BaSr3O8 (Fmmm)

This crystal was built from SrO2 (Immm) by replacing 25% of the Sr by Ba in an ordered pattern.

Method
The geometry is from HSE06 (VASP, 520 eV cutoff) under symmetry constraints. Values from r2SCAN (VASP), the machine-learned potential SevenNet-l3i5 and PBEsol (VASP) follow a separate relaxation.

Computing times, on virtual CPUs of a shared AMD EPYC server
Method | k-points | One run
HSE06 (VASP) | 3×3×3 | 6.5 min on 16 CPUs
PBEsol (VASP) | 5×5×5 | 4.4 min on 1 CPU
r2SCAN (VASP) | 5×5×5 | 5.3 min on 2 CPUs
SevenNet-l3i5 | n/a | under 1 s on 1 CPU
One run is the wall time to compute the 12-atom cell from scratch, at fixed geometry with those k-points, plus any analysis of its bands, orbitals and charges, which differs between methods. Semilocal runs correct the energies, forces and stresses of HSE06 (VASP) for a coarse k-mesh, and a single run's time leaves them out.

The HSE06 k-mesh is coarse, which can put its gap about 0.05 eV off.

Structure
The crystal is orthorhombic (Fmmm). Its primitive cell in fractional coordinates:
a, b, c = 6.195, 6.195, 6.577 Å; α, β, γ = 63.4°, 63.4°, 92.82°
O 0.1717 0.337 0.4913
O 0.4356 0.0967 0
O 0.663 0.8283 0.5087
O 0.9033 0.5644 0
O 0.5644 0.9033 0
O 0.8283 0.663 0.5087
O 0.0967 0.4356 0
O 0.337 0.1717 0.4913
Ba 0 0 0
Sr 0.25 0.75 0.5
Sr 0.5 0.5 0
Sr 0.75 0.25 0.5

Ba has 8 O at 2.65 to 2.74 Å; Sr has 8 O at 2.51 to 2.61 Å.

Stability
At 0 K, SevenNet-l3i5 finds no imaginary vibration at the zone centre. Its HSE06 energy of mixing from SrO2 and BaO2 in the Immm structure is +11 meV/atom.

Properties
Method | Band gap (eV) | Formation energy (eV/atom) | Volume per atom (Å³) | Bulk modulus (GPa)
HSE06 | 4.19 | −1.947 | 15.97 | n/a
r2SCAN | 2.61 | −2.098 | 15.93 | n/a
SevenNet-l3i5 | n/a | −1.868 | 16.25 | 62
PBEsol | 2.06 | −1.993 | 15.58 | n/a

In HSE06 the gap is direct in this ordered cell.